Relaxed structures: Pb3ZrTi2O9

One point defect at a time was put into Pb3ZrTi2O9: O vacancy (site 2 of 6); Pb vacancy (site 3 of 3). The perfect cell has 30 atoms. Its lattice was held, and the atoms relaxed.

A neutral O vacancy (site 2 of 6) in Pb3ZrTi2O9 (P4mm), 30-atom cell, spin-polarized, relaxed in PBEsol (Quantum ESPRESSO):
29
Lattice="3.9476 -3.9476 0 3.9476 3.9476 0 -3.9476 0 12.6444" pbc="T T T"
O 1.974 -1.974 0.23
O 1.974 1.974 0.218
Pb 0 0 0.671
Pb 3.948 0 0.671
O 3.965 -1.974 2.202
O 1.974 0.018 2.202
O 5.921 -0.018 2.202
Ti 1.974 1.974 2.231
O 3.93 1.974 2.202
Ti 1.974 -1.974 2.466
O 1.974 -1.974 4.256
Pb 0 0 4.686
Pb 3.948 0 4.686
O 1.974 0.01 6.311
O 0.01 1.974 6.311
O 3.937 1.974 6.311
O 1.974 3.937 6.311
Ti 1.974 -1.974 6.575
Ti 1.974 1.974 6.647
O 1.974 -1.974 8.369
O 1.974 1.974 8.409
Pb 0 0 8.748
Pb 3.948 0 8.748
O -0.002 -1.974 10.384
O -1.974 -0.002 10.384
O 1.974 0.002 10.384
O 0.002 1.974 10.384
Zr 1.974 -1.974 10.837
Zr 1.974 1.974 10.889

A neutral Pb vacancy (site 3 of 3) in Pb3ZrTi2O9 (P4mm), 30-atom cell, spin-polarized, relaxed in PBEsol (Quantum ESPRESSO):
{"group": "I4mm", "cell": {"a": 5.583, "c": 25.289}, "sites": [["O", "4b", 0, 0.5, 0.0072], ["O", "4b", 0, 0.5, 0.1664], ["O", "4b", 0, 0.5, 0.3312], ["O", "8c", 0.2393, 0.2393, 0.9119], ["O", "8c", 0.2483, 0.2483, 0.7472], ["O", "8c", 0.2493, 0.2493, 0.585], ["Pb", "2a", 0, 0, 0.0244], ["Pb", "2a", 0, 0, 0.1916], ["Pb", "2a", 0, 0, 0.5262], ["Pb", "2a", 0, 0, 0.6895], ["Pb", "2a", 0, 0, 0.8512], ["Ti", "4b", 0, 0.5, 0.0963], ["Ti", "4b", 0, 0.5, 0.2635], ["Zr", "4b", 0, 0.5, 0.4273]]}
